Relaxed structures: NbC

The amount of Cl in NbC was varied, by putting it in place of one C atom in cells of 32, 16 and 8 atoms. In each cell the atoms and the lattice relaxed.

Cl substituting for C in NbC (Fm-3m), 6.25% Cl, relaxed in r2SCAN (VASP):
{"group": "Im-3m", "cell": {"a": 9.066}, "sites": [["C", "6b", 0, 0, 0.5], ["C", "24h", 0, 0.2482, 0.2482], ["Cl", "2a", 0, 0, 0], ["Nb", "8c", 0.25, 0.25, 0.25], ["Nb", "12d", 0, 0.25, 0.5], ["Nb", "12e", 0, 0, 0.2798]]}

Cl substituting for C in NbC (Fm-3m), 6.25% Cl, relaxed in PBEsol (VASP):
{"group": "Im-3m", "cell": {"a": 8.994}, "sites": [["C", "6b", 0, 0, 0.5], ["C", "24h", 0, 0.2483, 0.2483], ["Cl", "2a", 0, 0, 0], ["Nb", "8c", 0.25, 0.25, 0.25], ["Nb", "12d", 0, 0.25, 0.5], ["Nb", "12e", 0, 0, 0.278]]}

Cl substituting for C in NbC (Fm-3m), 6.25% Cl, relaxed in LAK (VASP):
{"group": "Im-3m", "cell": {"a": 9.197}, "sites": [["C", "6b", 0, 0, 0.5], ["C", "24h", 0, 0.248, 0.248], ["Cl", "2a", 0, 0, 0], ["Nb", "8c", 0.25, 0.25, 0.25], ["Nb", "12d", 0, 0.25, 0.5], ["Nb", "12e", 0, 0, 0.2808]]}

Cl substituting for C in NbC (Fm-3m), 12.5% Cl, relaxed in r2SCAN (VASP):
{"group": "Fm-3m", "cell": {"a": 9.148}, "sites": [["C", "4a", 0, 0, 0], ["C", "24d", 0, 0.25, 0.25], ["Cl", "4b", 0, 0, 0.5], ["Nb", "8c", 0.25, 0.25, 0.25], ["Nb", "24e", 0, 0, 0.2275]]}

Cl substituting for C in NbC (Fm-3m), 12.5% Cl, relaxed in PBEsol (VASP):
{"group": "Fm-3m", "cell": {"a": 9.072}, "sites": [["C", "4a", 0, 0, 0], ["C", "24d", 0, 0.25, 0.25], ["Cl", "4b", 0, 0, 0.5], ["Nb", "8c", 0.25, 0.25, 0.25], ["Nb", "24e", 0, 0, 0.2287]]}

Cl substituting for C in NbC (Fm-3m), 12.5% Cl, relaxed in LAK (VASP):
{"group": "Fm-3m", "cell": {"a": 9.29}, "sites": [["C", "4a", 0, 0, 0], ["C", "24d", 0, 0.25, 0.25], ["Cl", "4b", 0, 0, 0.5], ["Nb", "8c", 0.25, 0.25, 0.25], ["Nb", "24e", 0, 0, 0.2267]]}

Cl substituting for C in NbC (Fm-3m), 25% Cl, relaxed in r2SCAN (VASP):
{"group": "R3m", "cell": {"a": 6.546, "c": 8.09}, "sites": [["C", "9b", 0.0047, 0.5023, 0.5089], ["Cl", "3a", 0, 0, 0.447], ["Nb", "3a", 0, 0, 0.0029], ["Nb", "9b", 0.1925, 0.3849, 0.3329]]}

Cl substituting for C in NbC (Fm-3m), 25% Cl, relaxed in PBEsol (VASP):
{"group": "R3m", "cell": {"a": 6.504, "c": 7.938}, "sites": [["C", "9b", 0.0025, 0.5013, 0.5093], ["Cl", "3a", 0, 0, 0.4471], ["Nb", "3a", 0, 0, 0.0046], ["Nb", "9b", 0.1899, 0.3798, 0.3319]]}

Cl substituting for C in NbC (Fm-3m), 25% Cl, relaxed in LAK (VASP):
{"group": "R3m", "cell": {"a": 6.661, "c": 8.286}, "sites": [["C", "9b", 0.0077, 0.5038, 0.5093], ["Cl", "3a", 0, 0, 0.4453], ["Nb", "3a", 0, 0, 0.0007], ["Nb", "9b", 0.1949, 0.3898, 0.3339]]}
